Computed properties of IrRhCo10Ni2 (Pm)

This crystal was modelled from RhCo5Ni (R3m; itself made from Co by substitution) by replacing 50% of the Rh by Ir in an ordered pattern.

VASP relaxed the cell in PBEsol, with PBE PAW potentials (Co, Ni, Rh_pv, Ir), a 450 eV cutoff, Gaussian smearing of 0.1 eV. That geometry also served for r2SCAN (VASP). A copy was also relaxed with the machine-learned potential SevenNet-l3i5.

Computing times, on virtual CPUs of a shared Intel Xeon server
Method | k-points | One run
PBEsol (VASP) | 12×7×2 | 4.7 min on 12 CPUs
r2SCAN (VASP) | 12×7×2 | 8.9 min on 16 CPUs
SevenNet-l3i5 | n/a | under 1 s on 1 CPU
One run is the wall time to compute the 14-atom cell from scratch, at fixed geometry with those k-points, plus any analysis of its bands, orbitals and charges, which differs between methods.

The spins were started parallel, and another order may lie lower. The k-mesh alone can make changes of about 3% in the density of states, so its trend here is hardly resolved.

Formation energy (eV/atom): PBEsol gives 0.075, SevenNet-l3i5 gives 0.025
Spin moment per atom (μB): PBEsol gives 1.31, r2SCAN gives 1.50
Volume per atom (Å³): PBEsol gives 11.09, SevenNet-l3i5 gives 11.60
Bulk modulus (GPa): SevenNet-l3i5 gives 198

It has no band gap in PBEsol, and the states at the Fermi level are mainly Co d.

At 0 K, SevenNet-l3i5 finds no imaginary vibration at the zone centre. In PBEsol it is unstable against its elements.

The crystal is monoclinic, Pm (No. 6), with a = 4.364 Å, b = 2.522 Å, c = 14.177 Å, β = 96.0°. Its sites are Co 1a (0.999, 0, 0.9977), 1b (0.500, 1/2, 0.9979), 1a (0.714, 0, 0.1389), 1b (0.212, 1/2, 0.1386), 1b (0.926, 1/2, 0.2767), 1a (0.425, 0, 0.2754), 1a (0.860, 0, 0.5800), 1b (0.359, 1/2, 0.5791), 1a (0.287, 0, 0.8604), 1b (0.786, 1/2, 0.8602); Ni 1b (0.073, 1/2, 0.7191), 1a (0.573, 0, 0.7189); Ir 1a (0.143, 0, 0.4289); Rh 1b (0.643, 1/2, 0.4285).